Relaxed structures: ScGe2SbTe5

Biaxial strain was applied to ScGe2SbTe5 in the (0001) plane. Positive strain is tensile. The atoms and the rest of the lattice relaxed, so that the only stress is the imposed one.

ScGe2SbTe5 (P3m1), -0.8% biaxial strain in the (0001) plane, relaxed in rVV10:
{"group": "P3m1", "cell": {"a": 4.25, "c": 17.391}, "sites": [["Ge", "1b", "1/3", "2/3", 0.8948], ["Ge", "1c", "2/3", "1/3", 0.1016], ["Sb", "1a", 0, 0, 0.6724], ["Sc", "1a", 0, 0, 0.3193], ["Te", "1a", 0, 0, 0.0085], ["Te", "1b", "1/3", "2/3", 0.217], ["Te", "1b", "1/3", "2/3", 0.5737], ["Te", "1c", "2/3", "1/3", 0.4099], ["Te", "1c", "2/3", "1/3", 0.8027]]}

ScGe2SbTe5 (P3m1), -1.6% biaxial strain in the (0001) plane, relaxed in rVV10:
{"group": "P3m1", "cell": {"a": 4.216, "c": 17.506}, "sites": [["Ge", "1b", "1/3", "2/3", 0.8948], ["Ge", "1c", "2/3", "1/3", 0.1017], ["Sb", "1a", 0, 0, 0.6722], ["Sc", "1a", 0, 0, 0.3193], ["Te", "1a", 0, 0, 0.0086], ["Te", "1b", "1/3", "2/3", 0.2169], ["Te", "1b", "1/3", "2/3", 0.5733], ["Te", "1c", "2/3", "1/3", 0.4103], ["Te", "1c", "2/3", "1/3", 0.8027]]}

ScGe2SbTe5 (P3m1), -2.4% biaxial strain in the (0001) plane, relaxed in rVV10:
{"group": "P3m1", "cell": {"a": 4.181, "c": 17.621}, "sites": [["Ge", "1b", "1/3", "2/3", 0.8949], ["Ge", "1c", "2/3", "1/3", 0.1019], ["Sb", "1a", 0, 0, 0.672], ["Sc", "1a", 0, 0, 0.3192], ["Te", "1a", 0, 0, 0.0087], ["Te", "1b", "1/3", "2/3", 0.2169], ["Te", "1b", "1/3", "2/3", 0.5729], ["Te", "1c", "2/3", "1/3", 0.4107], ["Te", "1c", "2/3", "1/3", 0.8028]]}

ScGe2SbTe5 (P3m1), -2.4% biaxial strain in the (0001) plane, other dimensions held, relaxed in rVV10:
{"group": "P3m1", "cell": {"a": 4.181, "c": 17.28}, "sites": [["Ge", "1b", "1/3", "2/3", 0.8949], ["Ge", "1c", "2/3", "1/3", 0.1021], ["Sb", "1a", 0, 0, 0.6717], ["Sc", "1a", 0, 0, 0.32], ["Te", "1a", 0, 0, 0.0083], ["Te", "1b", "1/3", "2/3", 0.2171], ["Te", "1b", "1/3", "2/3", 0.5715], ["Te", "1c", "2/3", "1/3", 0.4124], ["Te", "1c", "2/3", "1/3", 0.8021]]}
